Relaxed structures: ZnSb

Hydrostatic pressure was applied to ZnSb. The atoms and the lattice relaxed at each pressure.

ZnSb (Pbca), at 2 GPa, relaxed in PBEsol (VASP):
{"group": "Pbca", "cell": {"a": 6.082, "b": 7.608, "c": 7.968}, "sites": [["Sb", "8c", 0.1439, 0.0858, 0.1107], ["Zn", "8c", 0.0419, 0.6054, 0.8727]]}

ZnSb (Pbca), at 4 GPa, relaxed in PBEsol (VASP):
{"group": "Pbca", "cell": {"a": 6.021, "b": 7.544, "c": 7.889}, "sites": [["Sb", "8c", 0.1448, 0.0867, 0.1111], ["Zn", "8c", 0.0428, 0.6056, 0.8722]]}

ZnSb (Pbca), at 6 GPa, relaxed in PBEsol (VASP):
{"group": "Pbca", "cell": {"a": 5.964, "b": 7.492, "c": 7.812}, "sites": [["Sb", "8c", 0.1457, 0.0882, 0.1112], ["Zn", "8c", 0.0438, 0.6054, 0.8714]]}

ZnSb (Pbca), at 8 GPa, relaxed in PBEsol (VASP):
{"group": "Pbca", "cell": {"a": 5.912, "b": 7.449, "c": 7.741}, "sites": [["Sb", "8c", 0.1466, 0.0893, 0.1115], ["Zn", "8c", 0.0443, 0.6056, 0.8709]]}
